Monoclinic BaSrAgB2S6 from first principles

BaSrAgB2S6 was derived from Ba2AgB2O6 (C2/m) by replacing O by S, then replacing 50% of the Ba by Sr in an ordered pattern.

r2SCAN: meta-GGA DFT (VASP), gave the structure
PBEsol: plane-wave DFT (VASP), relaxed for itself
PET-OMAD-S: machine-learned potential, relaxed for itself

Computing times, on virtual CPUs of a shared Intel Xeon server
Method | k-points | One run
r2SCAN (VASP) | 6×6×5 | 5.1 min on 8 CPUs
PBEsol (VASP) | 6×6×5 | 2.4 min on 4 CPUs
r2SCAN+D3(BJ) (VASP) | 6×6×5 | 2.6 min on 16 CPUs
TM (VASP) | 6×6×5 | 4 min on 16 CPUs
HSE06 (VASP) | 6×6×6 | 63 min on 16 CPUs
PET-OMAD-S | n/a | under 1 s on 1 CPU
One run is the wall time to compute the 11-atom cell from scratch, at fixed geometry with those k-points, plus any analysis of its bands, orbitals and charges, which differs between methods. HSE06 (VASP) takes its exact exchange from every second k-point along each axis.

The formation energy's elemental references include the S8 molecule. Optical values are for the mean permittivity over polarisations, from direct transitions, broadened by 0.1 eV or more, and lack excitons, local fields and phonons. They have a k-mesh of their own (8×8×8), which can leave them a few per cent off. Free electrons have Gaussian fillings of 0.2 eV here, and an assumed damping of 0.1 eV. In tests on transparent crystals, the index at 589 nm was typically 11% too high in PBEsol and 6% too high in r2SCAN. In tests on known metals, the reflectance of orange or red light was typically 5 points off, but up to 30 in coloured ones such as copper and gold.

data_BaSrAgB2S6
_symmetry_space_group_name_H-M 'Cm'
_symmetry_Int_Tables_number 8
_cell_length_a 11.789
_cell_length_b 6.265
_cell_length_c 7.338
_cell_angle_alpha 90
_cell_angle_beta 114.05
_cell_angle_gamma 90
loop_
_atom_site_label
_atom_site_fract_x
_atom_site_fract_y
_atom_site_fract_z
B1 0.4724 0 0.2362
B2 0.5275 0 0.764
S1 0.3074 0 0.1558
S2 0.6886 0 0.8166
S3 0.0658 0.256 0.2915
S4 0.4324 0.2405 0.7202
Ag1 0.0023 0 0.0036
Sr1 0.1962 0 0.7095
Ba1 0.8092 0 0.2909

Formation energy (eV/atom): r2SCAN gives −1.176, PBEsol gives −1.013, PET-OMAD-S gives −0.999
Volume per atom (Å³): r2SCAN gives 22.50, PBEsol gives 21.52, PET-OMAD-S gives 21.47
Reflectance at 589 nm (%): r2SCAN gives 9.8, PBEsol gives 14.3
Refractive index at 589 nm: r2SCAN gives 1.87, PBEsol gives 2.18

It has no band gap in r2SCAN, and the states at the Fermi level are mainly S p and Ag d. It has none in HSE06 either.

At 0 K, PET-OMAD-S finds a vibration that is very soft or unstable.